Relaxed structures: In2Al4P3Sb3

In In2Al4P3Sb3, every Al atom was replaced by B or Ga. Each began in the structure of In2Al4P3Sb3, and the atoms and the lattice relaxed within its symmetry.

In2Al4P3Sb3 (P3m1), relaxed in TM (VASP):
{"group": "P3m1", "cell": {"a": 4.176, "c": 20.644}, "sites": [["Al", "1a", 0, 0, 0.849], ["Al", "1b", "1/3", "2/3", 0.9939], ["Al", "1c", "2/3", "1/3", 0.1391], ["Al", "1c", "2/3", "1/3", 0.6729], ["In", "1a", 0, 0, 0.3219], ["In", "1b", "1/3", "2/3", 0.5189], ["P", "1b", "1/3", "2/3", 0.8795], ["P", "1c", "2/3", "1/3", 0.0249], ["P", "1c", "2/3", "1/3", 0.5591], ["Sb", "1a", 0, 0, 0.1873], ["Sb", "1a", 0, 0, 0.7205], ["Sb", "1b", "1/3", "2/3", 0.3831]]}

In2B4P3Sb3 (P3m1), unstable to distortion according to a learned potential, relaxed in PBEsol (VASP):
{"group": "P3m1", "cell": {"a": 3.452, "c": 21.468}, "sites": [["B", "1a", 0, 0, 0.8545], ["B", "1b", "1/3", "2/3", 0.9735], ["B", "1c", "2/3", "1/3", 0.0917], ["B", "1c", "2/3", "1/3", 0.7051], ["In", "1a", 0, 0, 0.2779], ["In", "1b", "1/3", "2/3", 0.5457], ["P", "1b", "1/3", "2/3", 0.8822], ["P", "1c", "2/3", "1/3", 0.0026], ["P", "1c", "2/3", "1/3", 0.6175], ["Sb", "1a", 0, 0, 0.137], ["Sb", "1a", 0, 0, 0.7477], ["Sb", "1b", "1/3", "2/3", 0.4146]]}

In2Ga4P3Sb3 (P3m1), relaxed in PBEsol (VASP):
{"group": "P3m1", "cell": {"a": 4.181, "c": 20.623}, "sites": [["Ga", "1a", 0, 0, 0.8479], ["Ga", "1b", "1/3", "2/3", 0.9942], ["Ga", "1c", "2/3", "1/3", 0.1401], ["Ga", "1c", "2/3", "1/3", 0.6734], ["In", "1a", 0, 0, 0.3216], ["In", "1b", "1/3", "2/3", 0.5189], ["P", "1b", "1/3", "2/3", 0.8795], ["P", "1c", "2/3", "1/3", 0.0263], ["P", "1c", "2/3", "1/3", 0.5593], ["Sb", "1a", 0, 0, 0.1868], ["Sb", "1a", 0, 0, 0.7194], ["Sb", "1b", "1/3", "2/3", 0.3826]]}

In2Ga4P3Sb3 (P3m1), held on the lattice of In2Al4P3Sb3, relaxed in r2SCAN (VASP):
{"group": "P3m1", "cell": {"a": 4.209, "c": 20.731}, "sites": [["Ga", "1a", 0, 0, 0.8477], ["Ga", "1b", "1/3", "2/3", 0.9941], ["Ga", "1c", "2/3", "1/3", 0.1402], ["Ga", "1c", "2/3", "1/3", 0.6735], ["In", "1a", 0, 0, 0.3217], ["In", "1b", "1/3", "2/3", 0.5189], ["P", "1b", "1/3", "2/3", 0.8797], ["P", "1c", "2/3", "1/3", 0.0266], ["P", "1c", "2/3", "1/3", 0.5594], ["Sb", "1a", 0, 0, 0.1867], ["Sb", "1a", 0, 0, 0.7192], ["Sb", "1b", "1/3", "2/3", 0.3823]]}

In2Ga4P3Sb3 (P3m1), held on the lattice of In2Al4P3Sb3, relaxed in PBEsol (VASP):
{"group": "P3m1", "cell": {"a": 4.197, "c": 20.669}, "sites": [["Ga", "1a", 0, 0, 0.8479], ["Ga", "1b", "1/3", "2/3", 0.9942], ["Ga", "1c", "2/3", "1/3", 0.1402], ["Ga", "1c", "2/3", "1/3", 0.6734], ["In", "1a", 0, 0, 0.3218], ["In", "1b", "1/3", "2/3", 0.5189], ["P", "1b", "1/3", "2/3", 0.8795], ["P", "1c", "2/3", "1/3", 0.0264], ["P", "1c", "2/3", "1/3", 0.5592], ["Sb", "1a", 0, 0, 0.1868], ["Sb", "1a", 0, 0, 0.7193], ["Sb", "1b", "1/3", "2/3", 0.3824]]}
